Tetragonal Co8Ge from first principles

Co8Ge was derived from Ni8Ge (I4/mmm) by replacing Ni by Ru, then replacing Ru by Co.

Structure relaxed by r2SCAN in the program VASP. Also run on that structure: OFR2 (VASP). Relaxed separately: PBEsol (GPAW) and the machine-learned potential PET-OMat-S.

Computing times, on virtual CPUs of a shared AMD EPYC server
Method | k-points | One run
r2SCAN (VASP) | 9×9×9 | not given
r2SCAN (GPAW) | 9×9×9 | 19 min on 8 CPUs
PBEsol (GPAW) | 9×9×9 | 6.2 min on 8 CPUs
OFR2 (VASP) | 9×9×9 | not given
PET-OMat-S | n/a | under 1 s on 1 CPU
PBEsol+DMFT (w2dynamics) | 10×10×10 | not given
One run is the wall time to compute the 9-atom cell from scratch, at fixed geometry with those k-points, plus any analysis of its bands, orbitals and charges, which differs between methods. DMFT's k-points and times are for primitive cells, which can have fewer atoms, and one run covers its bands and all the iterations of its loop.

r2SCAN tends to overstate a metal's moments. OFR2 is an orbital-free form of r2SCAN, made for metals, which takes the density's Laplacian in place of the kinetic energy density. The density of states is a broadened average over interpolated bands, and can be 20% or more from the value at the Fermi level itself. The spins were started parallel, and another order may lie lower.

Property | r2SCAN | PBEsol | PET-OMat-S | OFR2
Formation energy (eV/atom) | −0.011 | −0.049 | −0.029 | n/a
Spin moment per atom (μB) | 1.56 | 1.25 | n/a | 1.39
Volume per atom (Å³) | 11.15 | 10.71 | 11.11 | n/a
Bulk modulus (GPa) | n/a | n/a | 165 | n/a
Density of states at E_F (states/eV per atom) | 0.70 | 1.02 | n/a | 1.04

It has no band gap in r2SCAN, and the states at the Fermi level are mainly Co d. Dynamical mean-field theory (PBEsol+DMFT in w2dynamics; U = 7.3 eV and J = 0.88 eV on Co d) describes the paramagnet at 600 K. Such results depend on U and J. The paramagnet is a Fermi liquid. It has a mass enhancement of 2.2 and unscreened d moments of up to 0.8 μB.

At 0 K, PET-OMat-S finds no imaginary vibration in a supercell of 72 atoms.

The crystal is tetragonal (I4/mmm). Its primitive cell in POSCAR format:
Co8Ge
1.0
-3.7569 3.7569 1.7768
3.7569 -3.7569 1.7768
3.7569 3.7569 -1.7768
Co Ge
8 1
Direct
0.3287 0.3287 0.6573
0.6713 0.6713 0.3427
0.3287 0.6713 0
0.6713 0.3287 0
0 0.3391 0.3391
0 0.6609 0.6609
0.3391 0 0.3391
0.6609 0 0.6609
0 0 0